Relaxed structures: HfTiO4

In HfTiO4, every Ti atom was replaced by Si, Ge, Zr or Sn. Each began in the structure of HfTiO4, and the atoms and the lattice relaxed within its symmetry.

HfTiO4 (P-421m), relaxed in AM05 (Quantum ESPRESSO):
{"group": "P-42_1m", "cell": {"a": 4.709, "c": 6.153}, "sites": [["Hf", "2c", 0, 0.5, 0.6278], ["O", "4e", 0.1906, 0.6906, 0.3626], ["O", "4e", 0.1984, 0.6984, 0.8884], ["Ti", "2c", 0, 0.5, 0.1179]]}

HfSiO4 (P-421m), relaxed in PBE (VASP):
{"group": "P-42_1m", "cell": {"a": 4.535, "c": 5.997}, "sites": [["Hf", "2c", 0, 0.5, 0.6348], ["O", "4e", 0.1814, 0.6814, 0.3401], ["O", "4e", 0.203, 0.703, 0.8988], ["Si", "2c", 0, 0.5, 0.1131]]}

HfGeO4 (P-421m), relaxed in PBE (VASP):
{"group": "P-42_1m", "cell": {"a": 4.668, "c": 6.181}, "sites": [["Ge", "2c", 0, 0.5, 0.1178], ["Hf", "2c", 0, 0.5, 0.6319], ["O", "4e", 0.1866, 0.6866, 0.3556], ["O", "4e", 0.2018, 0.7018, 0.8877]]}

HfGeO4 (P-421m), relaxed in AM05 (Quantum ESPRESSO):
{"group": "P-42_1m", "cell": {"a": 4.623, "c": 6.135}, "sites": [["Ge", "2c", 0, 0.5, 0.1169], ["Hf", "2c", 0, 0.5, 0.6318], ["O", "4e", 0.1862, 0.6862, 0.3542], ["O", "4e", 0.2022, 0.7022, 0.8883]]}

HfZrO4 (P-421m), relaxed in PBE (VASP):
{"group": "P-42_1m", "cell": {"a": 4.88, "c": 6.492}, "sites": [["Hf", "2c", 0, 0.5, 0.6242], ["O", "4e", 0.1936, 0.6936, 0.8727], ["O", "4e", 0.1954, 0.6954, 0.3773], ["Zr", "2c", 0, 0.5, 0.1257]]}

HfZrO4 (P-421m), relaxed in r2SCAN (VASP):
{"group": "P-42_1m", "cell": {"a": 4.842, "c": 6.467}, "sites": [["Hf", "2c", 0, 0.5, 0.624], ["O", "4e", 0.1934, 0.6934, 0.8721], ["O", "4e", 0.1957, 0.6957, 0.3778], ["Zr", "2c", 0, 0.5, 0.1259]]}

HfSnO4 (P-421m), relaxed in PBE (VASP):
{"group": "P-42_1m", "cell": {"a": 4.845, "c": 6.485}, "sites": [["Hf", "2c", 0, 0.5, 0.6239], ["O", "4e", 0.1947, 0.6947, 0.3752], ["O", "4e", 0.1954, 0.6954, 0.8732], ["Sn", "2c", 0, 0.5, 0.124]]}

HfSnO4 (P-421m), relaxed in r2SCAN (VASP):
{"group": "P-42_1m", "cell": {"a": 4.792, "c": 6.427}, "sites": [["Hf", "2c", 0, 0.5, 0.6243], ["O", "4e", 0.1945, 0.6945, 0.374], ["O", "4e", 0.1961, 0.6961, 0.8743], ["Sn", "2c", 0, 0.5, 0.1236]]}

HfSiO4 (P-421m), held on the lattice of HfTiO4, relaxed in PBE (VASP):
{"group": "P-42_1m", "cell": {"a": 4.755, "c": 6.201}, "sites": [["Hf", "2c", 0, 0.5, 0.6414], ["O", "4e", 0.1789, 0.6789, 0.3404], ["O", "4e", 0.1898, 0.6898, 0.9019], ["Si", "2c", 0, 0.5, 0.1165]]}

HfSiO4 (P-421m), held on the lattice of HfTiO4, relaxed in r2SCAN (VASP):
{"group": "P-42_1m", "cell": {"a": 4.71, "c": 6.175}, "sites": [["Hf", "2c", 0, 0.5, 0.6412], ["O", "4e", 0.179, 0.679, 0.3398], ["O", "4e", 0.191, 0.691, 0.9021], ["Si", "2c", 0, 0.5, 0.1159]]}
